MgCdZnS3 (C2221)

This crystal was derived from Cd2ZnS3 (I-4m2; itself made from CdS by substitution) by replacing 50% of the Cd by Mg in an ordered pattern.

Method
The geometry is from PBEsol (VASP, 450 eV cutoff) under symmetry constraints. Single-point runs followed with the hybrid HSE06@PBE (GPAW) and r2SCAN (VASP). Values from the machine-learned potential PET-OMAD-S follow a separate relaxation.

Computing times, on virtual CPUs of a shared Intel Xeon server
Method | k-points | One run
PBEsol (VASP) | 4×4×4 | not given
r2SCAN (VASP) | 4×4×4 | not given
HSE06@PBE (GPAW) | 3×3×3 | 4.7 min on 4 CPUs
PET-OMAD-S | n/a | under 1 s on 1 CPU
One run is the wall time to compute the 12-atom cell from scratch, at fixed geometry with those k-points, plus any analysis of its bands, orbitals and charges, which differs between methods.

The formation energy's elemental references include the S8 molecule.

Structure
data_MgCdZnS3
_symmetry_space_group_name_H-M 'C2221'
_symmetry_Int_Tables_number 20
_cell_length_a 5.569
_cell_length_b 17.023
_cell_length_c 5.586
_cell_angle_alpha 90
_cell_angle_beta 90
_cell_angle_gamma 90
loop_
_atom_site_label
_atom_site_fract_x
_atom_site_fract_y
_atom_site_fract_z
S1 0.2441 0.1754 0.4927
S2 0.2372 0 0
Zn1 0 0.2495 0.75
Mg1 0 0.0873 0.25
Cd1 0 0.4122 0.25

Mg has 4 S at 2.43 to 2.44 Å; Zn has 4 S at 2.35 Å; Cd has 4 S at 2.51 to 2.52 Å.

Stability
At 0 K, PBEsol finds no imaginary vibration at the zone centre.

Properties
Band gap (eV): PBEsol gives 2.01, HSE06@PBE gives 3.15, r2SCAN gives 2.68
Formation energy (eV/atom): PBEsol gives −0.937, PET-OMAD-S gives −0.950
Volume per atom (Å³): PBEsol gives 22.06, PET-OMAD-S gives 22.04
Mean static permittivity: PBEsol gives 8.4
Bulk modulus (GPa): PBEsol gives 65, PET-OMAD-S gives 63
Harmonic-mean electron mass (m_e): PBEsol gives 0.190
Harmonic-mean hole mass (m_e): PBEsol gives 0.46

In PBEsol the gap is direct in this ordered cell; the valence edge is mainly S p; the conduction edge is mainly S s, Zn s and Cd s.